Relaxed structures: Pb2ZrHfO6

A uniaxial stress strained Pb2ZrHfO6 along [001]. Positive strain is tensile. Indices refer to the conventional cell of the ordered crystal (Pmm2). On the tetragonal axes of the simpler crystal in which Zr and Hf aren't told apart, [001] is of the type <001>. The atoms and the rest of the lattice relaxed, so that the only stress is the imposed one.

Pb2ZrHfO6 (Pmm2), -1.6% uniaxial strain along [001], relaxed in PBE (VASP):
{"group": "Pmm2", "cell": {"a": 4.174, "b": 8.352, "c": 4.197}, "sites": [["Hf", "1d", 0.5, 0.5, 0.4491], ["O", "1a", 0, 0, 0.5104], ["O", "1b", 0, 0.5, 0.5035], ["O", "1c", 0.5, 0, 0.9734], ["O", "1d", 0.5, 0.5, 0.9735], ["O", "2h", 0.5, 0.2518, 0.5067], ["Pb", "2g", 0, 0.2514, 0.8747], ["Zr", "1c", 0.5, 0, 0.4469]]}

Pb2ZrHfO6 (Pmm2), -0.8% uniaxial strain along [001], relaxed in PBE (VASP):
{"group": "Pmm2", "cell": {"a": 4.165, "b": 8.334, "c": 4.231}, "sites": [["Hf", "1d", 0.5, 0.5, 0.4464], ["O", "1a", 0, 0, 0.5119], ["O", "1b", 0, 0.5, 0.5047], ["O", "1c", 0.5, 0, 0.9748], ["O", "1d", 0.5, 0.5, 0.9748], ["O", "2h", 0.5, 0.2518, 0.5081], ["Pb", "2g", 0, 0.2514, 0.8733], ["Zr", "1c", 0.5, 0, 0.4443]]}

Pb2ZrHfO6 (Pmm2), +0.8% uniaxial strain along [001], relaxed in PBE (VASP):
{"group": "Pmm2", "cell": {"a": 4.146, "b": 8.296, "c": 4.299}, "sites": [["Hf", "1d", 0.5, 0.5, 0.4408], ["O", "1a", 0, 0, 0.5147], ["O", "1b", 0, 0.5, 0.5074], ["O", "1c", 0.5, 0, 0.9779], ["O", "1d", 0.5, 0.5, 0.9781], ["O", "2h", 0.5, 0.2518, 0.5108], ["Pb", "2g", 0, 0.2514, 0.8701], ["Zr", "1c", 0.5, 0, 0.439]]}

Pb2ZrHfO6 (Pmm2), +1.6% uniaxial strain along [001], relaxed in PBE (VASP):
{"group": "Pmm2", "cell": {"a": 4.137, "b": 8.278, "c": 4.333}, "sites": [["Hf", "1d", 0.5, 0.5, 0.4379], ["O", "1a", 0, 0, 0.516], ["O", "1b", 0, 0.5, 0.5086], ["O", "1c", 0.5, 0, 0.9797], ["O", "1d", 0.5, 0.5, 0.98], ["O", "2h", 0.5, 0.2518, 0.5121], ["Pb", "2g", 0, 0.2514, 0.8684], ["Zr", "1c", 0.5, 0, 0.4363]]}

Pb2ZrHfO6 (Pmm2), +1.6% uniaxial strain along [001], other dimensions held, relaxed in PBE (VASP):
{"group": "Pmm2", "cell": {"a": 4.155, "b": 8.315, "c": 4.333}, "sites": [["Hf", "1d", 0.5, 0.5, 0.4391], ["O", "1a", 0, 0, 0.5157], ["O", "1b", 0, 0.5, 0.5086], ["O", "1c", 0.5, 0, 0.9809], ["O", "1d", 0.5, 0.5, 0.9811], ["O", "2h", 0.5, 0.2519, 0.5119], ["Pb", "2g", 0, 0.2515, 0.8664], ["Zr", "1c", 0.5, 0, 0.4376]]}
